Relaxed structures: Sr2La2Ag2SeS5

In Sr2La2Ag2SeS5, every Sr atom was replaced by Ca or Ba. Each began in the structure of Sr2La2Ag2SeS5, and the atoms and the lattice relaxed within its symmetry.

Ca2La2Ag2SeS5 (Cm), relaxed in PBEsol:
{"group": "Cm", "cell": {"a": 18.155, "b": 3.967, "c": 8.108, "beta": 104.81}, "sites": [["Ag", "2a", 0.025, 0, 0.7106], ["Ag", "2a", 0.4716, 0.5, 0.2891], ["Ca", "2a", 0.123, 0.5, 0.0697], ["Ca", "2a", 0.3857, 0, 0.9402], ["La", "2a", 0.16, 0.5, 0.5938], ["La", "2a", 0.3345, 0, 0.3944], ["S", "2a", 0.0039, 0, 0.0069], ["S", "2a", 0.1693, 0, 0.8472], ["S", "2a", 0.1721, 0, 0.3428], ["S", "2a", 0.3271, 0.5, 0.1434], ["S", "2a", 0.4976, 0, 0.4976], ["Se", "2a", 0.3303, 0.5, 0.6644]]}

Ba2La2Ag2SeS5 (Cm), relaxed in PBEsol:
{"group": "Cm", "cell": {"a": 17.861, "b": 4.195, "c": 8.56, "beta": 104.01}, "sites": [["Ag", "2a", 0.0191, 0, 0.7049], ["Ag", "2a", 0.4773, 0.5, 0.2922], ["Ba", "2a", 0.1321, 0.5, 0.0714], ["Ba", "2a", 0.3712, 0, 0.9402], ["La", "2a", 0.1612, 0.5, 0.5854], ["La", "2a", 0.3366, 0, 0.4059], ["S", "2a", 0.0018, 0, 0.0062], ["S", "2a", 0.1708, 0, 0.8152], ["S", "2a", 0.1731, 0, 0.3628], ["S", "2a", 0.3232, 0.5, 0.1782], ["S", "2a", 0.4995, 0, 0.4902], ["Se", "2a", 0.3341, 0.5, 0.6475]]}

Ba2La2Ag2SeS5 (Cm), held on the lattice of Sr2La2Ag2SeS5, relaxed in r2SCAN:
{"group": "Cm", "cell": {"a": 18.087, "b": 4.128, "c": 8.513, "beta": 104.25}, "sites": [["Ag", "2a", 0.0176, 0, 0.7094], ["Ag", "2a", 0.485, 0.5, 0.2938], ["Ba", "2a", 0.1323, 0.5, 0.0684], ["Ba", "2a", 0.3704, 0, 0.9404], ["La", "2a", 0.1605, 0.5, 0.5848], ["La", "2a", 0.3358, 0, 0.4045], ["S", "2a", 0.0013, 0, 0.0043], ["S", "2a", 0.1724, 0, 0.359], ["S", "2a", 0.1739, 0, 0.8188], ["S", "2a", 0.3211, 0.5, 0.174], ["S", "2a", 0.4986, 0, 0.4954], ["Se", "2a", 0.3312, 0.5, 0.6472]]}

Ba2La2Ag2SeS5 (Cm), held on the lattice of Sr2La2Ag2SeS5, relaxed in PBEsol:
{"group": "Cm", "cell": {"a": 17.89, "b": 4.083, "c": 8.335, "beta": 104.4}, "sites": [["Ag", "2a", 0.0225, 0, 0.7096], ["Ag", "2a", 0.4765, 0.5, 0.2924], ["Ba", "2a", 0.1322, 0.5, 0.0693], ["Ba", "2a", 0.372, 0, 0.9395], ["La", "2a", 0.1602, 0.5, 0.5846], ["La", "2a", 0.3359, 0, 0.4042], ["S", "2a", 0.0021, 0, 0.0052], ["S", "2a", 0.1731, 0, 0.3585], ["S", "2a", 0.1747, 0, 0.8217], ["S", "2a", 0.3215, 0.5, 0.1708], ["S", "2a", 0.4984, 0, 0.4963], ["Se", "2a", 0.3308, 0.5, 0.6479]]}
